SrPdSb (P63/mmc)

The starting structure is a calculated one from the Alexandria database (agm002189559).

The geometry is from r2SCAN (our DFT code, 500 eV cutoff) under symmetry constraints. Single-point runs followed with the hybrid HSE06 (our DFT code). Values from PBEsol (our DFT code) and the machine-learned potential PET-OMat-S follow a separate relaxation.

Computing times, on virtual CPUs of a shared AMD EPYC server
Method | k-points | One run
r2SCAN (our DFT code) | 10×10×4 | 44 s on 1 CPU
r2SCAN (VASP) | 10×10×4 | not given
PBEsol (our DFT code) | 10×10×4 | 31 s on 1 CPU
r2SCAN (our DFT code, second run) | 10×10×4 | 26 s on 1 CPU
HISS (our DFT code) | 10×10×4 | 37 s on 8 CPUs
HSE06 (our DFT code) | 10×10×4 | 39 s on 8 CPUs
PET-OMat-S | n/a | under 1 s on 1 CPU
One run is the wall time to compute the 6-atom cell from scratch, at fixed geometry with those k-points, plus any analysis of its bands, orbitals and charges, which differs between methods.

HSE06 tends to make a metal's bands too wide and its moments too large, so a GGA is often nearer to measurement. The density of states is a broadened average over interpolated bands, and can be 20% or more from the value at the Fermi level itself.

Property | r2SCAN | HSE06 | PBEsol | PET-OMat-S
Formation energy (eV/atom) | −1.011 | n/a | −0.888 | −0.900
Volume per atom (Å³) | 27.47 | n/a | 26.54 | 27.85
Bulk modulus (GPa) | n/a | n/a | 61 | 54
Density of states within 0.4 eV of E_F (states/eV per atom) | 0.66 | 0.57 | 0.70 | n/a
Shear modulus (GPa) | n/a | n/a | 25 | 18
Debye temperature from elasticity (K) | n/a | n/a | 219 | 186

It has no band gap in r2SCAN, and the states at the Fermi level are mainly Sb p and Pd d. It has none in HISS or HSE06 either.

At 0 K, PBEsol finds no imaginary vibration at the zone centre.

Hexagonal, P63/mmc (No. 194), with a = 4.526 Å, c = 9.290 Å
Sr 2a (0, 0, 0)
Pd 2c (1/3, 2/3, 1/4)
Sb 2d (2/3, 1/3, 1/4)